Relaxed structures: WSi2

In WSi2, one W atom in 9 was replaced by K, Br or Ba. All runs used one cell of 27 atoms, in which the atoms and the lattice relaxed.

WSi2 (P6222), relaxed in BEEF-vdW (VASP):
{"group": "P6_222", "cell": {"a": 4.608, "c": 6.633}, "sites": [["Si", "6j", 0.1634, 0.3267, 0.5], ["W", "3d", 0, 0.5, "1/6"]]}

WSi2 (P6222), relaxed in r2SCAN+SOC (our DFT code):
{"group": "P6_222", "cell": {"a": 4.578, "c": 6.609}, "sites": [["Si", "6j", 0.1636, 0.3271, 0.5], ["W", "3d", 0, 0.5, "1/6"]]}

K substituting for W in WSi2 (P6222), 1 in 9, relaxed in r2SCAN (our DFT code):
27
Lattice="-7.0399 4.0367 -0.0052 -7.0399 -4.0367 -0.0052 -2.3415 -4.0367 6.6139" pbc="T T T"
Si -7.144 -2.715 0.008
Si -9.29 -1.325 0.018
Si -4.693 -1.237 -0.003
K -11.733 -0.004 -0.009
W -2.347 -0.003 0.008
Si -4.693 1.23 -0.003
Si -8.194 -3.387 2.221
W -10.6 -2.025 2.208
W -5.829 -2.019 2.183
Si -3.563 -0.652 2.2
Si -8.223 -0.65 2.204
Si -10.514 0.678 2.246
Si -5.837 0.668 2.195
Si -12.933 -0.687 2.277
W -8.199 2.031 2.252
Si -5.835 -0.687 4.325
Si -8.165 -4.689 4.407
Si -10.574 -3.387 4.38
Si -5.891 -3.369 4.412
W -12.939 -2.019 4.419
W -8.168 -2.025 4.394
W -3.53 -2.006 4.355
Si -10.546 -0.65 4.398
Si -8.254 0.678 4.356
W -9.382 -4.039 6.599
Si -11.624 -2.715 6.594
Si -9.478 -1.325 6.584

K substituting for W in WSi2 (P6222), 1 in 9, relaxed in PBEsol (our DFT code):
27
Lattice="-7.0177 4.0296 -0.0032 -7.0177 -4.0296 -0.0032 -2.336 -4.0296 6.5945" pbc="T T T"
Si -7.107 -2.708 0.005
Si -9.279 -1.323 0.009
Si -4.678 -1.246 -0.002
K -11.696 0.002 -0.005
W -2.337 -0.004 0.009
Si -4.678 1.244 -0.002
Si -8.167 -3.38 2.213
W -10.564 -2.02 2.202
W -5.816 -2.014 2.181
Si -3.548 -0.651 2.195
Si -8.201 -0.649 2.199
Si -10.49 0.671 2.229
Si -5.823 0.662 2.193
W -8.177 2.024 2.25
Si -12.888 -0.683 2.253
W -3.516 -2.005 4.34
Si -5.823 -0.683 4.334
Si -8.145 -4.681 4.395
Si -10.544 -3.38 4.374
Si -5.87 -3.368 4.397
W -12.895 -2.014 4.406
W -8.147 -2.02 4.385
Si -10.509 -0.649 4.388
Si -8.22 0.671 4.358
W -9.356 -4.033 6.581
Si -11.604 -2.708 6.582
Si -9.431 -1.323 6.578

K substituting for W in WSi2 (P6222), 1 in 9, relaxed in BEEF-vdW (VASP):
27
Lattice="-7.074 4.0583 -0.0048 -7.074 -4.0583 -0.0048 -2.3533 -4.0583 6.6388" pbc="T T T"
Si -7.171 -2.729 0.006
Si -9.342 -1.333 0.014
Si -4.716 -1.248 -0.003
K -11.79 -0.004 -0.008
W -2.357 -0.003 0.008
Si -4.716 1.24 -0.003
Si -8.23 -3.407 2.228
W -10.651 -2.034 2.217
W -5.858 -2.031 2.191
Si -8.267 -0.651 2.213
Si -3.58 -0.653 2.208
Si -10.567 0.678 2.249
Si -5.867 0.668 2.205
Si -12.996 -0.686 2.28
W -8.24 2.042 2.264
Si -5.864 -0.686 4.348
Si -8.206 -4.711 4.424
Si -10.63 -3.407 4.399
Si -5.919 -3.39 4.427
W -13.001 -2.031 4.436
W -8.208 -2.034 4.411
W -3.546 -2.016 4.368
Si -10.592 -0.651 4.414
Si -8.292 0.678 4.378
W -9.428 -4.062 6.624
Si -11.688 -2.729 6.622
Si -9.517 -1.333 6.613

K substituting for W in WSi2 (P6222), 1 in 9, relaxed in r2SCAN+SOC (our DFT code):
27
Lattice="-7.0389 4.0353 -0.0054 -7.0389 -4.0353 -0.0054 -2.341 -4.0353 6.6117" pbc="T T T"
Si -7.142 -2.715 0.007
Si -9.289 -1.325 0.017
Si -4.693 -1.238 -0.004
K -11.732 -0.005 -0.009
W -2.346 -0.003 0.008
Si -4.693 1.229 -0.004
Si -8.192 -3.387 2.22
W -10.598 -2.024 2.208
W -5.829 -2.019 2.182
Si -3.563 -0.651 2.199
Si -8.221 -0.649 2.204
Si -10.512 0.677 2.243
Si -5.837 0.668 2.194
Si -12.932 -0.685 2.274
W -8.197 2.03 2.252
Si -5.833 -0.685 4.325
Si -8.163 -4.687 4.406
Si -10.573 -3.387 4.379
Si -5.89 -3.367 4.411
W -12.936 -2.019 4.417
W -8.167 -2.024 4.391
W -3.529 -2.005 4.352
Si -10.544 -0.649 4.395
Si -8.253 0.677 4.356
W -9.38 -4.038 6.596
Si -11.623 -2.715 6.592
Si -9.476 -1.325 6.582

K substituting for W in WSi2 (P6222), 1 in 9, relaxed in HSE06 (our DFT code):
27
Lattice="-7.0263 4.0254 -0.0092 -7.0263 -4.0254 -0.0092 -2.3332 -4.0254 6.5918" pbc="T T T"
Si -7.12 -2.711 0.003
Si -9.277 -1.32 0.014
Si -4.684 -1.249 -0.006
K -11.71 -0.014 -0.015
W -2.34 -0.002 0.007
Si -4.684 1.23 -0.006
Si -8.171 -3.382 2.209
W -10.584 -2.018 2.198
W -5.812 -2.015 2.174
Si -8.211 -0.64 2.198
Si -3.558 -0.648 2.188
Si -10.5 0.677 2.218
Si -5.829 0.667 2.184
W -8.18 2.025 2.244
Si -12.897 -0.679 2.257
W -3.522 -2 4.335
Si -5.83 -0.679 4.314
Si -8.144 -4.674 4.391
Si -10.557 -3.382 4.362
Si -5.873 -3.358 4.395
W -12.916 -2.015 4.396
W -8.143 -2.018 4.373
Si -10.517 -0.64 4.372
Si -8.227 0.677 4.352
W -9.362 -4.028 6.573
Si -11.608 -2.711 6.568
Si -9.451 -1.32 6.556

Br substituting for W in WSi2 (P6222), 1 in 9, relaxed in r2SCAN (our DFT code):
27
Lattice="-6.9108 4.0556 -0.006 -6.9107 -4.0556 0.0232 -2.3119 -4.08 6.7045" pbc="T T T"
Br -10.754 0.026 0.035
W -6.979 0.031 0.011
W -2.352 -0.01 0.025
Si -4.679 1.264 0.023
Si -6.788 2.807 0.048
Si -8.96 -1.577 0.194
W -5.812 -2.038 2.211
Si -12.713 -0.661 2.246
Si -3.572 -0.739 2.24
Si -5.811 0.657 2.216
Si -8.107 -3.423 2.294
W -10.448 -2.115 2.332
Si -8.206 -0.604 2.28
W -8.227 2.02 2.291
Si -10.49 0.681 2.423
Si -5.893 -0.693 4.32
W -12.776 -1.962 4.404
Si -8.121 -4.699 4.488
Si -10.526 -3.465 4.459
Si -5.874 -3.36 4.496
W -8.106 -2.033 4.465
W -3.625 -2.02 4.537
Si -10.402 -0.683 4.509
Si -8.11 0.67 4.517
Si -11.268 -2.487 6.582
Si -9.132 -6.942 6.709
Si -7.007 -5.323 6.696

Br substituting for W in WSi2 (P6222), 1 in 9, relaxed in PBEsol (our DFT code):
27
Lattice="-6.8948 4.0474 -0.0013 -6.8948 -4.0474 0.0176 -2.3062 -4.0633 6.6831" pbc="T T T"
Br -10.783 0.021 0.032
W -6.963 0.028 0.01
W -2.343 -0.008 0.025
Si -4.659 1.271 0.018
Si -6.78 2.797 0.048
Si -8.96 -1.557 0.174
W -5.797 -2.029 2.205
Si -12.678 -0.654 2.231
Si -3.559 -0.72 2.236
Si -5.798 0.664 2.211
Si -8.083 -3.413 2.281
W -10.422 -2.1 2.317
Si -8.179 -0.605 2.272
W -8.199 2.017 2.287
Si -10.455 0.687 2.405
Si -5.87 -0.689 4.32
Si -10.494 -3.447 4.449
W -12.741 -1.958 4.398
Si -8.103 -4.692 4.473
Si -5.856 -3.358 4.476
W -8.088 -2.025 4.452
W -3.609 -2.011 4.517
Si -10.376 -0.674 4.496
Si -8.087 0.668 4.514
Si -11.264 -2.488 6.583
Si -9.114 -6.909 6.686
Si -6.98 -5.316 6.678

Br substituting for W in WSi2 (P6222), 1 in 9, relaxed in BEEF-vdW (VASP):
27
Lattice="-6.9451 4.0789 -0.0054 -6.9447 -4.0783 0.0216 -2.3227 -4.1011 6.7306" pbc="T T T"
Br -10.837 0.027 0.032
W -7.015 0.034 0.012
W -2.362 -0.011 0.023
Si -4.694 1.277 0.02
Si -6.821 2.822 0.051
Si -9.01 -1.578 0.192
W -5.84 -2.051 2.215
Si -12.771 -0.66 2.249
Si -3.59 -0.736 2.249
Si -5.838 0.662 2.224
Si -8.141 -3.447 2.302
W -10.499 -2.124 2.341
Si -8.247 -0.607 2.288
W -8.268 2.03 2.304
Si -10.536 0.683 2.431
Si -5.917 -0.693 4.337
W -12.84 -1.974 4.42
Si -8.162 -4.724 4.506
Si -10.58 -3.483 4.48
Si -5.903 -3.383 4.51
W -8.146 -2.041 4.482
Si -10.449 -0.681 4.526
Si -8.145 0.67 4.539
W -3.643 -2.027 4.555
Si -11.33 -2.503 6.614
Si -9.176 -6.981 6.73
Si -7.035 -5.354 6.723

Br substituting for W in WSi2 (P6222), 1 in 9, relaxed in r2SCAN+SOC (our DFT code):
27
Lattice="-6.9081 4.0551 -0.0078 -6.9076 -4.0545 0.0242 -2.3104 -4.0814 6.7072" pbc="T T T"
Br -10.749 0.029 0.034
W -6.977 0.032 0.011
W -2.352 -0.011 0.024
Si -4.678 1.265 0.024
Si -6.785 2.807 0.046
Si -8.957 -1.577 0.196
W -5.81 -2.038 2.212
Si -12.707 -0.66 2.245
Si -3.57 -0.742 2.239
Si -5.808 0.656 2.215
Si -8.103 -3.424 2.295
W -10.442 -2.117 2.335
Si -8.203 -0.605 2.281
W -8.223 2.018 2.29
Si -10.486 0.679 2.424
Si -5.891 -0.692 4.321
W -12.771 -1.961 4.402
Si -8.117 -4.698 4.49
Si -10.522 -3.466 4.461
Si -5.871 -3.359 4.499
W -8.104 -2.033 4.466
W -3.623 -2.021 4.54
Si -10.397 -0.683 4.509
Si -8.106 0.669 4.516
Si -11.262 -2.487 6.582
Si -9.128 -6.942 6.713
Si -7.004 -5.324 6.697

Br substituting for W in WSi2 (P6222), 1 in 9, relaxed in HSE06 (our DFT code):
27
Lattice="-6.8999 4.0527 -0.0079 -6.8981 -4.0495 0.0226 -2.3059 -4.0761 6.6829" pbc="T T T"
Br -10.759 0.039 0.034
W -6.97 0.036 0.009
W -2.34 -0.015 0.028
Si -4.662 1.269 0.021
Si -6.781 2.803 0.039
Si -8.97 -1.558 0.177
W -5.794 -2.034 2.198
Si -12.68 -0.66 2.229
Si -3.562 -0.738 2.233
Si -5.797 0.659 2.208
Si -8.086 -3.419 2.287
W -10.426 -2.11 2.322
Si -8.196 -0.602 2.266
W -8.216 2.017 2.286
Si -10.468 0.686 2.41
Si -5.876 -0.7 4.312
Si -10.513 -3.458 4.449
W -12.754 -1.957 4.382
Si -8.103 -4.694 4.473
Si -5.858 -3.36 4.478
W -8.081 -2.027 4.451
W -3.623 -2.019 4.524
Si -10.379 -0.679 4.49
Si -8.084 0.669 4.507
Si -11.268 -2.494 6.577
Si -9.119 -6.935 6.692
Si -6.987 -5.32 6.674

Ba substituting for W in WSi2 (P6222), 1 in 9, relaxed in r2SCAN (our DFT code):
27
Lattice="-7.1113 4.0711 -0.0109 -7.1113 -4.0711 -0.0109 -2.3599 -4.0711 6.6867" pbc="T T T"
Si -7.271 -2.711 0.005
Si -9.331 -1.376 0.028
Si -4.741 -1.198 -0.007
Ba -11.852 -0.004 -0.018
W -2.376 -0.002 0.003
Si -4.741 1.192 -0.007
Si -8.285 -3.428 2.243
W -10.697 -2.061 2.246
W -5.892 -2.028 2.192
Si -8.28 -0.671 2.216
Si -3.595 -0.658 2.225
Si -5.896 0.698 2.207
Si -10.562 0.691 2.327
W -8.268 2.063 2.273
Si -13.084 -0.689 2.371
Si -5.869 -0.689 4.29
Si -8.391 0.691 4.335
Si -8.247 -4.729 4.447
Si -10.668 -3.428 4.419
W -8.256 -2.061 4.416
W -3.574 -2.008 4.399
Si -10.673 -0.671 4.445
Si -5.945 -3.373 4.465
W -13.061 -2.028 4.469
Si -9.622 -1.376 6.633
W -9.466 -4.073 6.669
Si -11.682 -2.711 6.656

Ba substituting for W in WSi2 (P6222), 1 in 9, relaxed in PBEsol (our DFT code):
27
Lattice="-7.087 4.0618 -0.0001 -7.087 -4.0618 -0.0001 -2.362 -4.0618 6.6678" pbc="T T T"
Si -7.235 -2.702 0.017
Si -9.327 -1.368 0.02
Si -4.725 -1.198 0
Ba -11.812 0.012 0
W -2.367 0 0.003
Si -4.725 1.215 0
Si -8.261 -3.421 2.245
W -5.879 -2.026 2.2
Si -8.264 -0.671 2.216
Si -3.578 -0.66 2.222
Si -5.881 0.686 2.213
W -10.661 -2.053 2.251
Si -10.544 0.681 2.331
W -8.254 2.054 2.274
Si -13.044 -0.69 2.359
Si -5.854 -0.69 4.309
Si -8.355 0.681 4.337
Si -8.233 -4.721 4.446
Si -10.637 -3.421 4.423
W -8.237 -2.053 4.417
W -3.557 -2.008 4.393
Si -5.93 -3.375 4.454
W -13.02 -2.026 4.468
Si -10.635 -0.671 4.452
Si -9.572 -1.368 6.648
W -9.445 -4.062 6.665
Si -11.664 -2.702 6.651

Ba substituting for W in WSi2 (P6222), 1 in 9, relaxed in BEEF-vdW (VASP):
27
Lattice="-7.1452 4.0916 -0.0201 -7.1452 -4.0916 -0.0201 -2.3626 -4.0916 6.7084" pbc="T T T"
Si -7.29 -2.728 -0.017
Si -9.376 -1.385 0.019
Si -4.763 -1.218 -0.013
Ba -11.909 -0.021 -0.033
W -2.387 -0.004 0
Si -4.763 1.191 -0.013
Si -8.314 -3.447 2.235
W -10.743 -2.07 2.239
W -5.921 -2.041 2.19
Si -8.32 -0.667 2.219
Si -3.609 -0.655 2.227
Si -5.925 0.704 2.208
Si -10.61 0.696 2.308
W -8.297 2.075 2.276
Si -13.14 -0.683 2.367
Si -5.895 -0.683 4.295
Si -10.721 -3.447 4.426
W -8.292 -2.07 4.422
W -3.593 -2.016 4.406
Si -10.715 -0.667 4.443
Si -8.424 0.696 4.354
Si -8.28 -4.747 4.455
Si -5.965 -3.388 4.473
W -13.113 -2.041 4.471
Si -9.659 -1.385 6.642
W -9.502 -4.095 6.682
Si -11.745 -2.728 6.678

Ba substituting for W in WSi2 (P6222), 1 in 9, relaxed in r2SCAN+SOC (our DFT code):
27
Lattice="-7.104 4.07 -0.0618 -7.104 -4.07 -0.0618 -2.3096 -4.07 6.6729" pbc="T T T"
Ba -11.84 -0.097 -0.103
Si -9.277 -1.399 0.005
Si -4.736 -1.256 -0.041
W -2.367 -0.007 -0.009
Si -4.736 1.13 -0.041
Si -9.36 1.353 -0.049
W -5.88 -2.031 2.142
Si -8.24 -3.421 2.169
W -10.662 -2.061 2.17
Si -8.247 -0.652 2.183
Si -3.592 -0.637 2.199
Si -10.524 0.721 2.21
Si -5.885 0.73 2.159
W -8.202 2.072 2.223
Si -13.034 -0.663 2.32
Si -5.852 -0.663 4.209
Si -10.638 -0.652 4.346
Si -8.362 0.721 4.319
Si -8.19 -4.707 4.391
Si -10.645 -3.421 4.36
Si -5.897 -3.34 4.431
W -8.223 -2.061 4.358
W -13.005 -2.031 4.386
W -3.579 -1.998 4.367
Si -9.609 -1.399 6.524
Si -9.525 -6.787 6.578
W -9.414 -4.077 6.6

Ba substituting for W in WSi2 (P6222), 1 in 9, relaxed in HSE06 (our DFT code):
27
Lattice="-7.1115 4.0644 -0.0343 -7.1115 -4.0644 -0.0343 -2.338 -4.0644 6.6489" pbc="T T T"
Ba -11.853 -0.043 -0.057
Si -9.321 -1.371 0.003
Si -4.741 -1.23 -0.023
W -2.375 -0.007 0
Si -4.741 1.168 -0.023
Si -9.35 1.347 -0.03
Si -8.263 -3.423 2.196
W -10.694 -2.053 2.199
W -5.89 -2.029 2.154
Si -8.272 -0.656 2.191
Si -3.594 -0.649 2.201
Si -10.548 0.704 2.249
Si -5.896 0.71 2.179
W -8.237 2.062 2.248
Si -13.068 -0.68 2.326
Si -5.863 -0.68 4.243
Si -8.384 0.704 4.32
Si -8.226 -4.713 4.402
Si -10.669 -3.423 4.372
Si -5.924 -3.354 4.425
W -8.237 -2.053 4.369
W -13.041 -2.029 4.415
W -3.583 -2.003 4.355
Si -10.659 -0.656 4.378
Si -9.581 -6.781 6.599
W -9.445 -4.071 6.603
Si -9.611 -1.371 6.565
